CaPdTe (I41md)

CaPdTe was built from SrPdTe (I41md) by replacing Sr by Ca.

How was it computed?
r2SCAN: meta-GGA DFT (VASP), gave the structure
PBEsol: plane-wave DFT (VASP), relaxed for itself
PET-OMAD-S: machine-learned potential, relaxed for itself
N12: plane-wave DFT (VASP), relaxed for itself

Computing times, on virtual CPUs of a shared Intel Xeon server
Method | k-points | One run
r2SCAN (VASP) | 6×6×6 | 3.1 min on 1 CPU
PBEsol (VASP) | 6×6×6 | 54 s on 1 CPU
N12 (VASP) | 6×6×6 | 76 s on 1 CPU
rSCAN (VASP) | 6×6×6 | 3.5 min on 1 CPU
PET-OMAD-S | n/a | under 1 s on 1 CPU
One run is the wall time to compute the 6-atom cell from scratch, at fixed geometry with those k-points, plus any analysis of its bands, orbitals and charges, which differs between methods.

N12 is a nonseparable gradient functional of the Minnesota family, fitted to molecules and solids.

Where are the atoms?
{"space_group": "I41md (No. 109)", "abc_angstrom": [4.305, 4.305, 16.321], "angles": [90, 90, 90], "sites": [["Ca", "4a", 0, 0, 0.002], ["Pd", "4a", 0, 0, 0.5753], ["Te", "4a", 0, 0, 0.4164]]}

What is known of its stability?
At 0 K, r2SCAN finds no imaginary vibration at the zone centre.

What does the calculation predict?
Formation energy (eV/atom): r2SCAN gives −1.145, PBEsol gives −1.027, PET-OMAD-S gives −1.028, N12 gives −0.913
Volume per atom (Å³): r2SCAN gives 25.21, PBEsol gives 24.41, PET-OMAD-S gives 24.54, N12 gives 24.33
Bulk modulus (GPa): PBEsol gives 67, PET-OMAD-S gives 65
Shear modulus (GPa): PBEsol gives 18, PET-OMAD-S gives 17
Debye temperature from elasticity (K): PBEsol gives 195, PET-OMAD-S gives 193
Highest TO phonon at Γ (cm⁻¹): r2SCAN gives 197, PBEsol gives 209, PET-OMAD-S gives 221

It has no band gap in r2SCAN.